Relaxed structures from a DFT study of Au on B's site in BN (P63/mmc)

They can include metastable forms and reference structures, such as a clean host or a free molecule. Learned potentials proposed many of the starting structures, and made any amorphous part.

A periodic cell (AuB99N100, charge -2), relaxed in r2SCAN+rVV10:
200
Lattice="12.5026 0 0 6.2513 10.8276 0 0 0 13.0573" pbc="T T T"
N 11.05 0.58 0.612
B 10.023 1.395 1.204
B 17.499 10.104 1.189
N 12.542 2.978 1.345
N 6.279 9.382 1.332
N 1.378 0.661 1.375
B 2.554 1.412 1.441
N 10.041 2.865 1.351
B 11.31 3.616 1.389
B 13.779 3.62 1.435
B 7.564 10.103 1.382
N 3.833 0.709 1.515
N 2.554 2.885 1.488
B 8.813 3.588 1.533
N 11.285 5.072 1.523
N 13.811 5.079 1.527
B 6.291 7.956 1.512
N 8.815 9.353 1.492
B 5.061 1.434 1.609
N 5.053 2.881 1.616
N 7.551 2.88 1.627
B 3.788 3.597 1.57
B 6.301 3.601 1.625
N 6.298 5.048 1.618
N 8.797 5.043 1.597
N 3.8 5.051 1.606
B 5.047 5.772 1.61
B 7.549 5.771 1.61
B 10.046 5.774 1.584
B 12.547 5.774 1.57
B 15.053 5.782 1.605
N 5.048 7.215 1.601
N 7.544 7.216 1.583
N 10.05 7.214 1.627
B 8.802 7.93 1.566
B 11.301 7.935 1.646
N 16.301 9.38 1.639
B 10.054 10.095 1.553
N 6.309 0.715 1.703
N 8.802 0.715 1.659
B 7.561 1.436 1.684
N 12.551 7.22 1.659
N 15.055 7.224 1.686
B 13.801 7.937 1.691
B 16.305 7.946 1.661
N 11.306 9.375 1.655
N 13.8 9.378 1.728
B 12.553 10.1 1.696
B 15.052 10.1 1.671
Au 12.677 1.514 2.903
B 1.237 0.715 4.914
B 3.734 0.73 4.93
B 6.234 0.729 4.906
B 8.73 0.728 4.931
N 4.986 1.451 4.919
N 7.482 1.451 4.915
B 4.985 2.894 4.908
B 7.483 2.894 4.901
B 9.98 2.898 4.95
B 12.477 2.905 4.928
N 3.736 3.616 4.932
N 6.234 3.616 4.895
N 8.731 3.617 4.914
B 3.735 5.058 4.905
B 6.235 5.059 4.882
B 8.735 5.06 4.89
B 11.233 5.062 4.915
B 13.738 5.058 4.926
N 4.985 5.78 4.891
N 7.485 5.78 4.883
N 9.983 5.783 4.898
N 12.486 5.782 4.912
N 14.989 5.781 4.914
B 4.985 7.222 4.896
B 7.486 7.223 4.89
B 9.986 7.225 4.89
B 12.487 7.224 4.898
B 14.987 7.223 4.902
N 6.235 7.941 4.911
N 8.736 7.943 4.9
N 11.237 7.947 4.899
N 13.737 7.946 4.909
N 16.237 7.943 4.91
B 8.736 9.386 4.92
B 11.235 9.391 4.899
B 13.736 9.389 4.908
B 16.235 9.385 4.93
N 9.986 10.111 4.916
N 12.487 10.112 4.911
N 14.986 10.111 4.929
B 11.209 0.713 5.005
N 2.491 1.451 4.978
N 9.975 1.451 4.984
B 2.486 2.894 4.96
N 11.222 3.625 4.962
N 13.741 3.621 4.975
B 6.237 9.383 4.952
N 7.486 10.094 4.97
N 17.484 10.102 4.983
N 12.471 1.444 5.076
N 3.776 5.052 8.148
N 6.276 5.052 8.142
B 5.025 5.774 8.149
N 7.527 7.218 8.15
N 1.275 0.721 8.191
N 3.776 0.72 8.166
N 6.276 0.72 8.165
N 8.776 0.72 8.196
N 11.277 0.721 8.202
B 2.523 1.441 8.181
B 5.025 1.442 8.164
B 7.527 1.442 8.181
B 10.029 1.442 8.214
B 12.526 1.442 8.215
N 2.525 2.886 8.169
N 5.026 2.886 8.152
N 7.526 2.886 8.164
N 10.027 2.886 8.194
N 12.527 2.886 8.194
B 3.774 3.607 8.159
B 6.276 3.608 8.154
B 8.778 3.607 8.177
B 11.278 3.607 8.195
B 13.776 3.607 8.182
N 8.777 5.052 8.155
N 11.278 5.052 8.171
N 13.778 5.052 8.165
B 7.527 5.774 8.151
B 10.028 5.773 8.164
B 12.528 5.773 8.169
B 15.027 5.773 8.159
N 5.026 7.217 8.153
N 10.027 7.218 8.154
N 12.528 7.217 8.159
N 15.028 7.217 8.158
B 6.276 7.941 8.169
B 8.777 7.94 8.161
B 11.278 7.939 8.162
B 13.778 7.939 8.167
B 16.278 7.94 8.173
N 6.276 9.383 8.185
N 8.777 9.383 8.167
N 11.277 9.383 8.161
N 13.777 9.382 8.172
N 16.278 9.383 8.19
B 7.525 10.106 8.189
B 10.026 10.104 8.169
B 12.528 10.104 8.17
B 15.029 10.105 8.194
B 17.528 10.106 8.209
N 6.234 7.939 11.339
B 3.727 0.731 11.39
B 6.236 0.73 11.4
N 4.984 1.45 11.378
N 7.482 1.45 11.39
N 2.485 1.451 11.385
B 2.48 2.89 11.39
B 4.982 2.893 11.377
B 7.486 2.892 11.381
N 3.735 3.615 11.365
N 6.232 3.615 11.372
N 8.731 3.615 11.366
N 13.738 3.614 11.386
B 11.236 5.045 11.415
B 13.735 5.049 11.387
B 3.733 5.056 11.37
B 6.233 5.057 11.367
B 8.734 5.053 11.372
N 4.984 5.777 11.357
N 7.483 5.778 11.356
N 9.984 5.778 11.382
N 12.485 5.779 11.395
N 14.986 5.778 11.368
B 4.985 7.224 11.357
B 7.481 7.224 11.359
B 9.982 7.221 11.393
B 12.486 7.22 11.412
B 14.989 7.223 11.387
N 8.733 7.944 11.372
N 11.235 7.945 11.411
N 13.736 7.945 11.414
N 16.236 7.941 11.367
B 6.223 9.395 11.437
B 8.725 9.395 11.403
B 11.233 9.391 11.413
B 13.745 9.394 11.442
N 7.485 10.111 11.436
N 9.985 10.111 11.392
N 12.486 10.111 11.421
B 1.214 0.74 11.506
B 8.752 0.74 11.476
B 9.986 2.877 11.463
B 12.489 2.867 11.515
N 11.236 3.613 11.453
B 16.257 9.396 11.459
N 14.989 10.111 11.478
N 17.492 10.094 11.532
N 9.975 1.459 11.559
N 12.495 1.452 11.602
B 11.239 0.72 12.061

A periodic cell (AuB47N48, charge -2), relaxed in r2SCAN+rVV10:
96
Lattice="3.7508 -6.4965 6.5286 -7.5016 0 6.5286 -5.001 -8.662 0" pbc="T T T"
N -3.65 -7.999 1.399
B -3.722 -9.374 1.473
B -2.495 -7.248 1.491
N -2.495 -5.773 1.53
B -3.779 -5.04 1.492
N -3.748 -3.582 1.512
B -2.508 -2.882 1.532
N -2.522 -1.459 1.505
N 0.002 -1.452 1.497
B -1.274 -0.705 1.462
B -1.265 -5.057 1.583
N -1.252 -3.609 1.573
B -0.005 -2.873 1.568
Au -5.015 -7.244 2.978
B -3.747 -12.274 4.908
N -5 -11.553 4.923
N -2.5 -11.552 4.896
B -7.502 -10.106 4.928
B -2.501 -10.111 4.925
N -8.753 -9.382 4.9
N -1.25 -9.383 4.893
B -8.756 -7.935 4.921
B -1.247 -7.939 4.913
N 0.004 -7.216 4.885
B 0.006 -5.773 4.899
N -1.245 -5.052 4.918
N 1.253 -5.053 4.883
B -6.255 -3.608 4.916
B -3.749 -3.609 4.925
B -1.248 -3.61 4.917
N -5.001 -2.887 4.898
N -2.499 -2.888 4.917
B -5.002 -1.442 4.888
B -5.001 -10.113 4.968
N -6.254 -9.397 4.99
N -3.748 -9.397 4.986
B -6.259 -7.945 4.962
B -3.741 -7.946 4.973
N -7.514 -7.212 4.976
N -2.487 -7.214 4.979
B -7.509 -5.771 4.956
B -5.001 -5.763 4.984
B -2.494 -5.772 4.96
N -6.26 -5.045 4.983
N -3.741 -5.045 4.987
N -4.999 -7.217 5.18
N -2.6 -14.485 7.937
B -3.758 -13.738 8.017
N -1.258 -12.158 7.987
B -2.483 -11.529 8.034
N -3.764 -12.263 8.069
B -4.991 -11.555 8.136
N -9.976 -10.141 8.077
N -2.523 -10.066 8.074
B -8.744 -9.39 8.114
B -3.757 -9.368 8.148
B -1.256 -9.377 8.08
N -8.71 -7.948 8.092
N -1.263 -7.932 8.127
B -0.008 -7.216 8.074
N -0.044 -5.774 8.065
B -1.266 -5.055 8.141
N -6.25 -3.611 8.148
B -4.992 -2.899 8.14
N -6.257 -12.272 8.161
B -7.497 -11.553 8.176
N -7.492 -10.112 8.172
N -5.003 -10.101 8.171
B -6.246 -9.386 8.184
N -6.24 -7.941 8.197
N -3.759 -7.926 8.194
B -7.489 -7.22 8.154
B -5.002 -7.211 8.206
B -2.505 -7.215 8.172
N -7.499 -5.775 8.161
N -5.01 -5.771 8.204
N -2.517 -5.774 8.185
B -3.758 -5.056 8.198
B -6.261 -5.047 8.178
N -3.744 -3.621 8.179
B -7.507 -14.433 11.444
N -8.752 -13.714 11.399
N -6.254 -13.713 11.421
B -8.752 -12.276 11.442
B -6.256 -12.272 11.428
N -7.502 -11.547 11.408
N -5.006 -11.545 11.434
B -7.504 -10.106 11.411
B -5.002 -10.104 11.415
N -6.252 -9.382 11.396
N -3.752 -9.381 11.412
B -6.248 -7.938 11.407
B -3.75 -7.936 11.413
N -5 -7.218 11.401
N -2.499 -7.218 11.406
B -4.995 -5.772 11.438

A periodic cell (AuB99N100, charge -1, atomic moments summing to 0.8 μB), relaxed in r2SCAN+rVV10:
200
Lattice="12.5026 0 0 6.2513 10.8276 0 0 0 13.0573" pbc="T T T"
N 1.352 0.691 1.288
N 11.151 0.69 1.31
N 6.253 9.385 1.374
B 7.532 10.12 1.363
B 17.478 10.117 1.362
N 8.716 0.72 1.544
B 2.518 1.422 1.494
B 9.984 1.426 1.496
N 5.001 7.222 1.547
B 8.758 7.939 1.544
B 16.249 7.939 1.526
B 6.252 7.959 1.495
N 8.774 9.365 1.483
N 16.233 9.366 1.462
B 10.011 10.104 1.547
B 14.995 10.105 1.528
N 3.787 0.718 1.564
N 6.252 0.72 1.627
B 5.012 1.444 1.615
B 7.491 1.446 1.605
N 2.513 2.888 1.621
N 5.006 2.892 1.624
N 7.497 2.893 1.622
N 9.99 2.889 1.627
B 3.748 3.609 1.622
B 6.251 3.615 1.626
B 8.753 3.61 1.625
N 3.755 5.059 1.613
N 6.252 5.06 1.622
N 8.748 5.059 1.621
N 11.243 5.075 1.571
N 13.762 5.074 1.567
B 5.002 5.783 1.599
B 7.501 5.784 1.604
B 9.998 5.782 1.587
B 12.503 5.779 1.577
B 15.007 5.781 1.576
N 7.502 7.223 1.556
N 10.006 7.22 1.585
N 12.503 7.222 1.588
N 15.001 7.22 1.568
B 11.255 7.941 1.59
B 13.752 7.941 1.58
N 11.26 9.38 1.601
N 13.747 9.38 1.588
B 12.503 10.105 1.609
B 11.241 3.622 1.68
B 13.764 3.62 1.677
N 12.502 3.047 1.895
Au 12.505 1.174 2.904
B 3.755 0.721 4.943
B 6.251 0.72 4.893
B 8.746 0.721 4.938
N 5.003 1.443 4.913
N 7.498 1.443 4.912
B 5.002 2.886 4.909
B 7.5 2.886 4.909
N 3.753 3.61 4.935
N 6.251 3.609 4.896
N 8.748 3.61 4.936
B 3.751 5.052 4.903
B 6.251 5.051 4.888
B 8.75 5.052 4.907
B 11.25 5.054 4.947
B 13.754 5.054 4.944
N 5 5.773 4.889
N 7.5 5.773 4.892
N 10.001 5.773 4.909
N 12.502 5.773 4.923
N 15.003 5.773 4.903
B 5 7.216 4.9
B 7.502 7.216 4.905
B 10.002 7.216 4.891
B 12.502 7.217 4.883
B 15.002 7.216 4.883
N 6.251 7.936 4.931
N 8.752 7.936 4.908
N 11.252 7.938 4.881
N 13.752 7.938 4.876
N 16.252 7.936 4.899
B 8.753 9.379 4.942
B 11.252 9.382 4.884
B 13.752 9.382 4.879
B 16.251 9.379 4.932
N 10.003 10.103 4.92
N 12.502 10.104 4.882
N 15.001 10.103 4.912
B 1.268 0.717 5.002
B 11.234 0.718 4.998
N 2.514 1.447 5.018
N 9.988 1.446 5.014
B 2.507 2.887 4.992
B 9.995 2.887 4.992
N 11.247 3.612 5.029
N 13.757 3.612 5.029
B 6.251 9.376 4.99
N 7.505 10.094 5.019
N 17.499 10.095 5.01
N 12.503 1.448 5.123
B 12.502 2.913 5.064
N 1.25 0.721 8.185
N 3.751 0.721 8.174
N 6.251 0.721 8.161
N 8.751 0.721 8.17
N 11.252 0.721 8.183
B 2.5 1.443 8.187
B 5.001 1.443 8.17
B 7.501 1.443 8.168
B 10.002 1.443 8.184
B 12.502 1.442 8.198
N 2.5 2.887 8.189
N 5.001 2.887 8.168
N 7.501 2.887 8.168
N 10.002 2.887 8.188
N 12.502 2.887 8.195
B 3.75 3.608 8.175
B 6.251 3.608 8.164
B 8.752 3.608 8.176
B 11.252 3.609 8.193
B 13.753 3.609 8.192
N 3.75 5.052 8.163
N 6.251 5.052 8.157
N 8.752 5.052 8.167
N 11.252 5.053 8.181
N 13.753 5.053 8.179
B 5.001 5.774 8.157
B 7.501 5.774 8.16
B 10.002 5.774 8.171
B 12.502 5.774 8.175
B 15.003 5.774 8.167
N 5.001 7.218 8.153
N 7.501 7.218 8.157
N 10.002 7.218 8.16
N 12.502 7.218 8.159
N 15.003 7.218 8.154
B 6.251 7.94 8.161
B 8.752 7.94 8.162
B 11.252 7.94 8.159
B 13.752 7.94 8.156
B 16.253 7.94 8.156
N 6.251 9.383 8.169
N 8.752 9.383 8.167
N 11.252 9.383 8.156
N 13.752 9.383 8.153
N 16.253 9.383 8.161
B 7.501 10.105 8.177
B 10.002 10.105 8.168
B 12.502 10.105 8.158
B 15.003 10.105 8.163
B 17.503 10.105 8.173
B 1.246 0.723 11.418
B 3.748 0.722 11.406
B 6.251 0.722 11.41
B 8.754 0.722 11.401
B 11.256 0.723 11.413
N 2.501 1.443 11.397
N 5.001 1.442 11.409
N 7.501 1.443 11.407
N 10.001 1.444 11.395
N 12.502 1.444 11.379
B 2.499 2.884 11.424
B 5 2.886 11.419
B 7.502 2.886 11.42
B 10.003 2.884 11.425
B 12.502 2.88 11.43
N 3.751 3.608 11.417
N 6.251 3.608 11.417
N 8.751 3.608 11.421
N 11.252 3.607 11.431
N 13.752 3.607 11.43
B 11.252 5.048 11.432
B 13.752 5.048 11.428
B 3.751 5.05 11.413
B 6.251 5.051 11.41
B 8.751 5.051 11.419
N 5.001 5.773 11.398
N 7.501 5.773 11.402
N 10.001 5.773 11.416
N 12.502 5.773 11.419
N 15.003 5.773 11.408
B 5.001 7.217 11.383
B 7.5 7.217 11.387
B 10 7.217 11.406
B 12.502 7.216 11.411
B 15.004 7.216 11.397
N 6.251 7.938 11.364
N 8.751 7.938 11.384
N 11.251 7.939 11.403
N 13.752 7.939 11.397
N 16.253 7.938 11.375
B 6.251 9.385 11.376
B 8.749 9.384 11.387
B 11.251 9.383 11.403
B 13.754 9.383 11.398
B 16.256 9.384 11.38
N 7.501 10.104 11.371
N 10.002 10.105 11.392
N 12.502 10.105 11.402
N 15.002 10.105 11.383
N 17.503 10.104 11.368

A periodic cell (AuB47N48, atomic moments summing to 1.6 μB), relaxed in r2SCAN+rVV10:
96
Lattice="3.7508 -6.4965 6.5286 -7.5016 0 6.5286 -5.001 -8.662 0" pbc="T T T"
N -6.364 -8.009 1.614
N -4.995 -5.634 1.601
B -1.247 -5.05 1.717
B -3.737 -5.028 1.742
N -1.25 -3.608 1.716
B 0.001 -2.888 1.709
B -1.262 -0.741 1.738
N -2.489 -5.77 1.773
N -3.748 -3.586 1.786
B -2.5 -2.885 1.767
N -2.516 -1.455 1.775
N 0.005 -1.454 1.764
B -3.732 -9.406 1.851
B -2.471 -7.22 1.858
N -3.656 -7.994 1.992
B -3.76 -12.266 4.836
N -2.508 -11.543 4.807
B -8.744 -7.94 4.828
N 1.241 -5.05 4.797
B -4.997 -1.449 4.837
N -5.004 -11.548 4.91
B -7.501 -10.105 4.92
B -5.003 -10.103 4.933
B -2.506 -10.097 4.893
N -8.754 -9.382 4.874
N -6.252 -9.383 4.937
N -3.752 -9.382 4.946
N -1.252 -9.382 4.916
B -6.249 -7.938 4.925
B -1.254 -7.938 4.945
N -7.502 -7.216 4.887
N -0.001 -7.217 4.91
B -7.501 -5.774 4.88
B -5.003 -5.777 4.94
B -0.009 -5.775 4.886
N -6.253 -5.051 4.912
N -1.253 -5.052 4.935
B -6.252 -3.61 4.887
B -3.751 -3.61 4.933
B -1.253 -3.609 4.929
N -5.002 -2.887 4.9
N -2.501 -2.886 4.941
B -3.756 -7.935 4.953
N -5.004 -7.217 4.972
N -2.501 -7.217 4.971
B -2.505 -5.775 4.955
N -3.753 -5.052 4.953
Au -1.015 -13.848 6.904
B -3.772 -13.71 8.146
N -6.254 -12.269 8.126
N -3.759 -12.264 8.101
B -7.5 -11.549 8.143
B -5.002 -11.545 8.123
N -5.004 -10.101 8.143
B -5.001 -7.214 8.14
N -5.004 -5.771 8.137
N -2.509 -5.774 8.142
B -3.753 -5.054 8.127
B -2.513 -11.529 8.155
N -7.498 -10.107 8.172
N -2.512 -10.081 8.225
B -6.249 -9.382 8.155
B -3.757 -9.373 8.17
N -6.246 -7.939 8.162
N -3.756 -7.932 8.153
N -1.258 -7.934 8.21
B -7.488 -7.216 8.219
B -2.504 -7.217 8.16
B -0.008 -7.217 8.236
N -7.499 -5.774 8.2
N -0.026 -5.774 8.197
B -6.254 -5.051 8.164
B -1.262 -5.05 8.15
N -6.251 -3.612 8.19
N -3.749 -3.614 8.153
B -4.997 -2.898 8.207
N -9.983 -10.127 8.3
B -8.741 -9.387 8.266
B -1.254 -9.374 8.252
N -8.724 -7.943 8.312
B -7.48 -14.449 11.225
N -8.76 -13.709 11.21
N -6.244 -13.711 11.258
B -6.247 -12.264 11.297
B -8.759 -12.237 11.258
N -7.502 -11.542 11.289
B -3.754 -7.947 11.304
N -5.006 -7.221 11.292
N -2.499 -7.226 11.264
B -5.033 -5.786 11.256
N -5.003 -11.548 11.374
B -7.504 -10.099 11.384
B -5.004 -10.104 11.386
N -6.254 -9.382 11.4
N -3.753 -9.383 11.382
B -6.258 -7.942 11.382

A periodic cell (AuB47N48, charge +1, net moment 1 μB), relaxed in HSE06:
96
Lattice="3.7508 -6.4965 6.5286 -7.5016 0 6.5286 -5.001 -8.662 0" pbc="T T T"
N -3.571 -8.004 1.379
B -3.732 -9.408 1.503
N 0.002 -1.439 1.499
B -1.26 -0.74 1.497
B -2.434 -7.217 1.645
B 0.005 -2.885 1.593
N -2.485 -5.771 1.734
B -1.236 -5.048 1.69
N -1.243 -3.606 1.671
B -2.49 -2.886 1.73
N -2.509 -1.451 1.662
N -3.741 -3.597 1.841
B -3.717 -5.031 1.876
N -5.003 -5.688 1.974
B -3.765 -12.276 4.792
N -2.503 -11.552 4.784
N 1.243 -5.059 4.768
N -4.999 -11.552 4.865
B -7.495 -10.108 4.913
B -5 -10.104 4.891
B -2.505 -10.096 4.857
N -8.747 -9.387 4.887
N -6.246 -9.384 4.91
N -3.75 -9.384 4.895
N -1.252 -9.389 4.891
B -8.738 -7.948 4.855
B -6.244 -7.94 4.922
B -3.753 -7.937 4.929
B -1.255 -7.939 4.906
N -7.497 -7.22 4.899
N -2.5 -7.219 4.931
N -0.003 -7.222 4.88
B -7.497 -5.779 4.91
B -5 -5.777 4.947
B -2.502 -5.776 4.938
B -0.012 -5.78 4.851
N -6.252 -5.053 4.94
N -1.251 -5.054 4.906
B -6.249 -3.612 4.924
B -3.747 -3.611 4.946
B -1.252 -3.61 4.903
N -4.999 -2.89 4.929
N -2.497 -2.888 4.933
B -4.99 -1.453 4.873
N -4.999 -7.218 4.953
N -3.749 -5.053 4.957
Au -1.249 -13.331 6.941
N -2.676 -14.496 7.852
B -3.815 -13.714 8.14
N -6.251 -3.612 8.137
B -4.998 -2.9 8.15
N -6.259 -12.278 8.191
N -3.765 -12.272 8.237
B -7.503 -11.558 8.175
B -5.014 -11.55 8.216
N -9.985 -10.123 8.154
N -7.494 -10.118 8.184
N -5.005 -10.112 8.221
B -8.736 -9.396 8.188
B -6.249 -9.39 8.195
N -8.708 -7.952 8.243
N -1.259 -7.95 8.248
N -6.24 -7.948 8.19
N -3.755 -7.946 8.203
B -7.476 -7.219 8.211
B -4.999 -7.224 8.176
B -2.508 -7.229 8.213
B -0.013 -7.23 8.221
N -7.495 -5.775 8.184
N -5.004 -5.78 8.165
N -2.515 -5.786 8.198
N -0.042 -5.787 8.234
B -6.25 -5.055 8.157
B -3.758 -5.063 8.165
B -1.276 -5.058 8.213
N -3.751 -3.62 8.177
B -3.763 -9.382 8.257
B -1.253 -9.384 8.334
B -2.535 -11.528 8.386
N -2.513 -10.096 8.354
B -8.756 -12.249 11.242
B -7.466 -14.47 11.274
N -8.753 -13.738 11.302
N -6.244 -13.722 11.315
B -6.238 -12.279 11.347
N -7.503 -11.557 11.345
B -3.752 -7.953 11.349
N -5.006 -7.231 11.315
N -2.496 -7.231 11.326
B -5.038 -5.807 11.264
N -5.003 -11.554 11.415
B -7.504 -10.099 11.397
B -5.003 -10.109 11.418
N -6.255 -9.39 11.415
N -3.753 -9.388 11.419
B -6.261 -7.949 11.381

A periodic cell (AuB47N48, net moment 2 μB), relaxed in HSE06:
96
Lattice="3.7508 -6.4965 6.5286 -7.5016 0 6.5286 -5.001 -8.662 0" pbc="T T T"
B -1.267 -0.747 1.404
B -2.5 -2.89 1.522
N 0.001 -1.457 1.503
B -3.726 -9.423 1.556
B -1.252 -5.052 1.643
N -3.75 -3.585 1.551
N -1.249 -3.611 1.578
B 0.002 -2.892 1.564
N -3.616 -8.03 1.692
B -2.469 -7.222 1.663
N -2.496 -5.773 1.689
N -5.013 -5.611 1.719
B -3.74 -5.027 1.652
Au -5.211 -7.349 2.861
N 0.004 -7.218 4.849
N 1.251 -5.05 4.837
B -3.745 -12.272 4.874
N -4.998 -11.549 4.908
N -2.496 -11.549 4.878
B -2.493 -10.11 4.924
N -8.749 -9.382 4.921
N -1.247 -9.384 4.888
B -1.24 -7.942 4.903
B 0.004 -5.774 4.856
N -1.248 -5.049 4.89
B -6.251 -3.601 4.931
B -3.75 -3.601 4.936
B -1.249 -3.607 4.903
N -5 -2.884 4.908
N -2.5 -2.885 4.916
B -5.002 -1.44 4.89
B -7.505 -10.107 4.954
B -4.998 -10.113 4.989
N -6.251 -9.388 5.029
N -3.746 -9.387 5.003
B -3.72 -7.952 5.039
B -8.76 -7.94 4.955
N -7.508 -7.214 5.037
N -2.491 -7.216 4.98
B -7.508 -5.767 5.002
B -2.492 -5.77 4.957
B -4.997 -5.741 5.049
N -6.253 -5.046 5.017
N -3.744 -5.046 4.995
B -6.272 -7.95 5.066
N -4.993 -7.212 5.071
N -2.61 -14.493 7.832
B -3.789 -13.71 7.953
N 1.233 -7.955 7.974
B -0.008 -7.216 8.013
N -0.033 -5.773 8.001
N -6.255 -12.268 8.121
N -3.764 -12.26 8.059
B -7.499 -11.55 8.144
B -5.006 -11.544 8.11
B -2.522 -11.507 8.104
N -9.974 -10.136 8.068
N -5.002 -10.099 8.145
N -2.517 -10.066 8.068
B -8.737 -9.391 8.121
B -3.761 -9.363 8.117
B -1.255 -9.368 8.078
N -8.719 -7.947 8.136
N -3.756 -7.924 8.145
N -1.256 -7.929 8.083
B -2.502 -7.211 8.127
N -2.508 -5.773 8.142
B -1.266 -5.047 8.091
N -6.247 -3.614 8.138
N -3.744 -3.617 8.147
B -4.991 -2.904 8.115
N -7.49 -10.109 8.151
B -6.247 -9.382 8.161
N -6.243 -7.938 8.166
B -7.488 -7.216 8.164
B -5.001 -7.209 8.175
N -7.5 -5.773 8.178
N -5.004 -5.77 8.171
B -6.254 -5.051 8.169
B -3.752 -5.054 8.163
B -7.503 -14.435 11.394
N -8.748 -13.715 11.357
N -6.251 -13.713 11.429
B -8.749 -12.276 11.391
B -6.253 -12.271 11.426
N -7.5 -11.549 11.398
B -7.498 -10.107 11.394
B -4.999 -10.103 11.407
N -6.249 -9.384 11.375
N -3.748 -9.383 11.402
B -6.246 -7.94 11.364
B -3.75 -7.938 11.377
N -4.998 -7.217 11.353
N -2.499 -7.218 11.387
B -4.997 -5.772 11.37
N -5 -11.547 11.451

A periodic cell (AuB47N48, charge -1, net moment 1 μB), relaxed in HSE06:
96
Lattice="3.7508 -6.4965 6.5286 -7.5016 0 6.5286 -5.001 -8.662 0" pbc="T T T"
N -5.014 -5.636 1.612
N -6.378 -7.987 1.725
B -1.256 -5.054 1.694
B -3.746 -5.043 1.722
N -1.248 -3.607 1.7
B -2.502 -2.886 1.746
B -0.001 -2.872 1.706
B -3.705 -9.386 1.843
B -2.466 -7.252 1.825
N -2.489 -5.779 1.753
N -3.751 -3.59 1.75
N -2.524 -1.457 1.763
N 0.007 -1.444 1.787
B -1.269 -0.72 1.776
N -3.625 -8.003 2.011
B -3.759 -12.267 4.835
N -2.508 -11.543 4.808
B -8.745 -7.937 4.849
N 1.24 -5.05 4.806
N -5.004 -11.548 4.895
B -7.502 -10.104 4.907
B -5.002 -10.102 4.903
B -2.507 -10.099 4.87
N -8.752 -9.383 4.884
N -6.252 -9.384 4.914
N -3.752 -9.382 4.913
N -1.252 -9.383 4.885
B -6.247 -7.938 4.893
B -3.756 -7.936 4.892
B -1.254 -7.939 4.906
N -7.498 -7.216 4.88
N -5.003 -7.216 4.933
N -2.499 -7.218 4.93
N -0.001 -7.217 4.887
B -7.499 -5.775 4.869
B -5.002 -5.779 4.903
B -2.506 -5.777 4.92
B -0.008 -5.774 4.873
N -6.251 -5.052 4.893
N -3.752 -5.052 4.921
N -1.254 -5.054 4.914
B -6.251 -3.612 4.876
B -3.751 -3.611 4.91
B -1.253 -3.61 4.911
N -5.001 -2.89 4.889
N -2.501 -2.887 4.922
B -4.999 -1.447 4.859
Au -1.11 -13.845 6.901
N -6.259 -12.272 8.129
N -3.773 -12.263 8.139
B -7.499 -11.551 8.127
B -5.005 -11.549 8.131
N -7.488 -10.112 8.137
N -5.004 -10.102 8.132
B -6.246 -9.384 8.127
N -6.238 -7.94 8.128
N -3.758 -7.929 8.144
B -5.001 -7.212 8.123
N -5.006 -5.771 8.125
N -2.518 -5.777 8.136
B -3.758 -5.055 8.119
B -6.256 -5.046 8.149
N -3.745 -3.618 8.129
B -3.786 -13.723 8.204
B -2.519 -11.527 8.169
N -9.968 -10.138 8.237
N -2.522 -10.076 8.216
B -8.735 -9.391 8.203
B -3.761 -9.368 8.163
B -1.258 -9.38 8.232
N -8.7 -7.95 8.233
N -1.263 -7.939 8.201
B -7.481 -7.216 8.169
B -2.506 -7.218 8.158
B -0.013 -7.218 8.237
N -7.497 -5.771 8.173
N -0.047 -5.777 8.215
B -1.273 -5.054 8.159
N -6.251 -3.609 8.175
B -4.993 -2.899 8.172
N -8.758 -13.709 11.244
N -6.237 -13.708 11.317
B -6.245 -12.27 11.33
B -8.757 -12.245 11.3
N -7.499 -11.544 11.315
B -3.748 -7.945 11.337
N -5.004 -7.222 11.318
N -2.498 -7.23 11.326
B -5.024 -5.781 11.309
B -7.486 -14.441 11.363
N -4.999 -11.546 11.373
B -7.504 -10.101 11.376
B -5.002 -10.105 11.38
N -6.253 -9.382 11.387
N -3.752 -9.385 11.379
B -6.256 -7.941 11.378
